Relaxed structures: Ti3Ta3Al2C4

In Ti3Ta3Al2C4, every Ta atom was replaced by V, Nb or W. Each began in the structure of Ti3Ta3Al2C4, and the atoms and the lattice relaxed within its symmetry.

Ti3W3Al2C4 (P3m1), relaxed in PBE (VASP):
{"group": "P3m1", "cell": {"a": 3.018, "c": 18.747}, "sites": [["Al", "1a", 0, 0, 0.2507], ["Al", "1a", 0, 0, 0.7488], ["C", "1b", "1/3", "2/3", 0.5683], ["C", "1b", "1/3", "2/3", 0.9308], ["C", "1c", "2/3", "1/3", 0.0677], ["C", "1c", "2/3", "1/3", 0.4311], ["Ti", "1a", 0, 0, 0.5011], ["Ti", "1a", 0, 0, 0.9997], ["Ti", "1b", "1/3", "2/3", 0.3714], ["W", "1b", "1/3", "2/3", 0.1331], ["W", "1c", "2/3", "1/3", 0.6319], ["W", "1c", "2/3", "1/3", 0.8654]]}

Ti3V3Al2C4 (P3m1), held on the lattice of Ti3Ta3Al2C4, relaxed in PBE (VASP):
{"group": "P3m1", "cell": {"a": 3.097, "c": 18.772}, "sites": [["Al", "1a", 0, 0, 0.2437], ["Al", "1a", 0, 0, 0.7511], ["C", "1b", "1/3", "2/3", 0.5753], ["C", "1b", "1/3", "2/3", 0.9265], ["C", "1c", "2/3", "1/3", 0.0684], ["C", "1c", "2/3", "1/3", 0.4339], ["Ti", "1a", 0, 0, 0.5049], ["Ti", "1a", 0, 0, 0.9971], ["Ti", "1b", "1/3", "2/3", 0.3757], ["V", "1b", "1/3", "2/3", 0.1217], ["V", "1c", "2/3", "1/3", 0.6292], ["V", "1c", "2/3", "1/3", 0.8725]]}
